Relaxed structures: InN

Biaxial strain was applied to InN in the (111) plane. Positive strain is tensile. The atoms and the rest of the lattice relaxed, so that the only stress is the imposed one.

InN (F-43m), +1% biaxial strain in the (111) plane, relaxed in PBE (GPAW):
{"group": "R3m", "cell": {"a": 3.599, "c": 8.673}, "sites": [["In", "3a", 0, 0, 0.251], ["N", "3a", 0, 0, 0.999]]}

InN (F-43m), +2% biaxial strain in the (111) plane, relaxed in PBE (GPAW):
{"group": "R3m", "cell": {"a": 3.634, "c": 8.621}, "sites": [["In", "3a", 0, 0, 0.2519], ["N", "3a", 0, 0, 0.9981]]}

InN (F-43m), +3% biaxial strain in the (111) plane, relaxed in PBE (GPAW):
{"group": "R3m", "cell": {"a": 3.67, "c": 8.572}, "sites": [["In", "3a", 0, 0, 0.2527], ["N", "3a", 0, 0, 0.9973]]}

InN (F-43m), +3% biaxial strain in the (111) plane, other dimensions held, relaxed in PBE (GPAW):
{"group": "R3m", "cell": {"a": 3.67, "c": 8.727}, "sites": [["In", "3a", 0, 0, 0.2515], ["N", "3a", 0, 0, 0.9985]]}
